Relaxed structures: AlB3SbAs3

In AlB3SbAs3, every B atom was replaced by Ga or In. Each began in the structure of AlB3SbAs3, and the atoms and the lattice relaxed within its symmetry.

AlB3SbAs3 (Pm), relaxed in rMS-RPBEl (VASP):
{"group": "Pm", "cell": {"a": 6.046, "b": 3.604, "c": 6.341, "beta": 90.12}, "sites": [["Al", "1b", 0.1358, 0.5, 0.1661], ["As", "1a", 0.9822, 0, 0.3612], ["As", "1b", 0.5394, 0.5, 0.1619], ["As", "1b", 0.9834, 0.5, 0.8124], ["B", "1a", 0.0995, 0, 0.6666], ["B", "1a", 0.6374, 0, 0.3254], ["B", "1b", 0.6338, 0.5, 0.8401], ["Sb", "1a", 0.4885, 0, 0.6663]]}

AlGa3SbAs3 (Pm), relaxed in rMS-RPBEl (VASP):
{"group": "Pm", "cell": {"a": 6.782, "b": 4.11, "c": 7.135, "beta": 90.07}, "sites": [["Al", "1b", 0.1283, 0.5, 0.8369], ["As", "1a", 0.0012, 0, 0.6751], ["As", "1b", 0.4995, 0.5, 0.8286], ["As", "1b", 0.9983, 0.5, 0.166], ["Ga", "1a", 0.1083, 0, 0.3388], ["Ga", "1a", 0.6328, 0, 0.676], ["Ga", "1b", 0.6335, 0.5, 0.1478], ["Sb", "1a", 0.4981, 0, 0.3308]]}

AlIn3SbAs3 (Pm), relaxed in r2SCAN (our DFT code):
{"group": "Pm", "cell": {"a": 7.078, "b": 4.308, "c": 7.477, "beta": 90.04}, "sites": [["Al", "1b", 0.1284, 0.5, 0.8347], ["As", "1a", 0.0121, 0, 0.6871], ["As", "1b", 0.0045, 0.5, 0.1471], ["As", "1b", 0.4802, 0.5, 0.8279], ["In", "1a", 0.1063, 0, 0.335], ["In", "1a", 0.6348, 0, 0.6855], ["In", "1b", 0.6321, 0.5, 0.1457], ["Sb", "1a", 0.5016, 0, 0.337]]}

AlIn3SbAs3 (Pm), relaxed in PBEsol (our DFT code):
{"group": "Pm", "cell": {"a": 7.052, "b": 4.294, "c": 7.45, "beta": 90.07}, "sites": [["Al", "1b", 0.1282, 0.5, 0.8348], ["As", "1a", 0.0124, 0, 0.6871], ["As", "1b", 0.0043, 0.5, 0.148], ["As", "1b", 0.4808, 0.5, 0.8268], ["In", "1a", 0.1055, 0, 0.3357], ["In", "1a", 0.6358, 0, 0.6854], ["In", "1b", 0.6318, 0.5, 0.145], ["Sb", "1a", 0.5012, 0, 0.3371]]}

AlIn3SbAs3 (Pm), relaxed in rMS-RPBEl (VASP):
{"group": "Pm", "cell": {"a": 7.126, "b": 4.332, "c": 7.534, "beta": 90.02}, "sites": [["Al", "1b", 0.1285, 0.5, 0.8351], ["As", "1a", 0.0132, 0, 0.6866], ["As", "1b", 0.003, 0.5, 0.1474], ["As", "1b", 0.4812, 0.5, 0.8274], ["In", "1a", 0.1059, 0, 0.3345], ["In", "1a", 0.6369, 0, 0.6855], ["In", "1b", 0.6299, 0.5, 0.1455], ["Sb", "1a", 0.5014, 0, 0.3379]]}

AlIn3SbAs3 (Pm), relaxed in HSE06 (our DFT code):
{"group": "Pm", "cell": {"a": 7.074, "b": 4.307, "c": 7.479, "beta": 90.02}, "sites": [["Al", "1b", 0.1282, 0.5, 0.8344], ["As", "1a", 0.0117, 0, 0.6861], ["As", "1b", 0.0045, 0.5, 0.1475], ["As", "1b", 0.4811, 0.5, 0.8286], ["In", "1a", 0.1066, 0, 0.3345], ["In", "1a", 0.6342, 0, 0.6853], ["In", "1b", 0.6319, 0.5, 0.1465], ["Sb", "1a", 0.5017, 0, 0.3371]]}
